Crystal record: EuZn2PBi (P3m1)

EuZn2PBi was modelled from SrZn2PAs (P3m1; itself made from SrZn2P2 by substitution) by replacing Sr by Eu, then replacing As by Bi.

The geometry is from PBEsol (VASP, 500 eV cutoff) under symmetry constraints. Single-point runs followed with LAK (VASP). Values from the machine-learned potential PET-OMat-S follow a separate relaxation.

Computing times, on virtual CPUs of a shared Intel Xeon server
Method | k-points | One run
PBEsol (VASP) | 10×10×5 | 3.4 min on 8 CPUs
LAK (VASP) | 10×10×5 | 8.5 min on 8 CPUs
PET-OMat-S | n/a | under 1 s on 1 CPU
One run is the wall time to compute the 5-atom cell from scratch, at fixed geometry with those k-points, plus any analysis of its bands, orbitals and charges, which differs between methods.

The formation energy's elemental references include orthorhombic P. PBEsol: Without U the 4f levels lie too near the Fermi level. LAK: Without U the 4f levels lie too near the Fermi level. The density of states is a broadened average over interpolated bands, and can be 20% or more from the value at the Fermi level itself. The spins were started parallel, and another order may lie lower.

The crystal is trigonal (P3m1). Its primitive cell in fractional coordinates:
a, b, c = 4.292, 4.292, 7.145 Å; α, β, γ = 90°, 90°, 120°
P 0 0 0.7381
Zn 0 0 0.3986
Zn 0.6667 0.3333 0.6491
Bi 0.6667 0.3333 0.2528
Eu 0.3333 0.6667 0.9614

Property | PBEsol | PET-OMat-S | LAK
Formation energy (eV/atom) | −0.460 | −0.445 | n/a
Spin moment per atom (μB) | 1.40 | n/a | 1.40
Volume per atom (Å³) | 22.80 | 24.49 | n/a
Bulk modulus (GPa) | n/a | 48 | n/a
Density of states at E_F (states/eV per atom) | 0.45 | n/a | 0.15

It has no band gap in PBEsol, and the states at the Fermi level are mainly Eu f.

At 0 K, PET-OMat-S finds no imaginary vibration in a supercell of 20 atoms.